Computed properties of La2NiGe3 (Pmm2)

The starting structure is a calculated one from the Alexandria database (agm003411524).

Method
We optimised the atoms and lattice with plane-wave r2SCAN, keeping the symmetry. For comparison we relaxed it with the hybrid HSE06.

Computing times, on virtual CPUs of a shared AMD EPYC server
Method | k-points | One run
r2SCAN | 9×9×5 | 86 s on 1 CPU
r2SCAN+rVV10 | 9×9×5 | 2.5 min on 2 CPUs
HSE06 | 7×7×4 | 81 s on 4 CPUs
HSEsol | 7×7×4 | 78 s on 4 CPUs
PBEsol+DMFT (w2dynamics) | 8×8×6 | not given
One run is the wall time to compute the 6-atom cell from scratch, at fixed geometry with those k-points, plus any analysis of its bands, orbitals and charges, which differs between methods. DMFT's k-points and times are for primitive cells, which can have fewer atoms, and one run covers its bands and all the iterations of its loop.

The properties listed below are for a state with no moment on Ni. The plasma energy is the unscreened one, from the bands' slopes on the Fermi surface, which was sampled on a fine grid of its own, and not on the k-mesh. It is not the plasmon's energy, which is shifted by transitions between bands. Among metals that have been measured, Drude fits to optical data mostly come within 10% of such values for simple and noble metals. They are up to about 40% lower for transition metals and their compounds, and lower still for strongly correlated ones. The mean over directions is a root mean square. The resistivity is only the part that phonons cause in a perfect, ordered crystal, by the Boltzmann equation with harmonic phonons and no thermal expansion. In tests, half of 74 compounds measured 1.1 to 2 times r2SCAN's value, or 1.2 to 2.1 times PBEsol's, in part from their defects. A quarter measured more, carbides often several times as much, and a few about a third less than was computed. The mean over directions is the inverse of the mean conductivity, and is near a polycrystal's value. HSE06 tends to make a metal's bands too wide and its moments too large, so a GGA is often nearer to measurement.

Structure
data_La2NiGe3
_symmetry_space_group_name_H-M 'Pmm2'
_symmetry_Int_Tables_number 25
_cell_length_a 4.251
_cell_length_b 4.359
_cell_length_c 7.216
_cell_angle_alpha 90
_cell_angle_beta 90
_cell_angle_gamma 90
loop_
_atom_site_label
_atom_site_fract_x
_atom_site_fract_y
_atom_site_fract_z
Ni1 0 0.5 0.3178
Ge1 0 0.5 0.6401
Ge2 0.5 0.5 0.1845
Ge3 0.5 0.5 0.834
La1 0 0 0.0007
La2 0.5 0 0.4984

Properties
Method | Formation energy (eV/atom) | Volume per atom (Å³) | Resistivity from phonons at 300 K (mean over directions), in μΩ cm | Drude plasma energy (mean over directions), in eV
r2SCAN | −0.844 | 22.28 | 102.7 | 2.24
HSE06 | −0.869 | 22.11 | n/a | n/a

It has no band gap in r2SCAN. It has none in HSE06 or HSEsol either. Dynamical mean-field theory (PBEsol+DMFT in w2dynamics; U = 8.5 eV and J = 0.93 eV on Ni d; no 4f states) describes the paramagnet at 600 K. Such results depend on U and J. The paramagnet is a Fermi liquid. It has a mass enhancement of 1.1 and no large unscreened d moment.

Experiment
A sample of this composition has been made, with a cell that fits P6/mmm (quoted by Litzbarski et al., 2021).

Stability
At 0 K, r2SCAN finds no imaginary vibration in a supercell of 108 atoms.